K2PbSiO4 (Pmmm)

K2PbSiO4 was modelled from Li2PbSiO4 (Pmmm; itself made from LiGaO2 by substitution) by replacing Li by K.

PBE+D3(BJ): plane-wave DFT, gave the structure

Computing times, on virtual CPUs of a shared Intel Xeon (Granite Rapids) server
Method | k-points | One run
PBE+D3(BJ) | 12×8×5 | 68 s on 1 CPU
r2SCAN | 12×8×5 | 2.2 min on 1 CPU
One run is the wall time to compute the 8-atom cell from scratch, at fixed geometry with those k-points, plus any analysis of its bands, orbitals and charges, which differs between methods.

The cell's proportions changed by 34% as it relaxed. A machine-learned potential finds that this structure, once disturbed, distorts and gains at least 463 meV per atom. The density of states is a broadened average over interpolated bands, and can be 20% or more from the value at the Fermi level itself.

{"space_group": "Pmmm (No. 47)", "abc_angstrom": [2.812, 4.36, 9.827], "angles": [90, 90, 90], "sites": [["K", "2s", 0.5, 0, 0.2338], ["O", "1a", 0, 0, 0], ["O", "2t", 0.5, 0.5, 0.1171], ["O", "1c", 0, 0, 0.5], ["Si", "1e", 0, 0.5, 0], ["Pb", "1g", 0, 0.5, 0.5]]}

Method | Formation energy (eV/atom) | Volume per atom (Å³) | Density of states at E_F (states/eV per atom)
PBE+D3(BJ) | −1.345 | 15.06 | 0.26

It has no band gap in PBE+D3(BJ), and the states at the Fermi level are mainly O p and Pb p.

At 0 K, PBE+D3(BJ) finds almost no stiffness against one strain.